Relaxed structures: LaPb3

In LaPb3, every Pb atom was replaced by Sn or Tl. Each began in the structure of LaPb3, and the atoms and the lattice relaxed within its symmetry.

LaTl3 (Pm-3m), relaxed in PBEsol (VASP):
{"group": "Pm-3m", "cell": {"a": 4.793}, "sites": [["La", "1a", 0, 0, 0], ["Tl", "3c", 0, 0.5, 0.5]]}

LaSn3 (Pm-3m), held on the lattice of LaPb3, relaxed in PBEsol (VASP):
{"group": "Pm-3m", "cell": {"a": 4.881}, "sites": [["La", "1a", 0, 0, 0], ["Sn", "3c", 0, 0.5, 0.5]]}
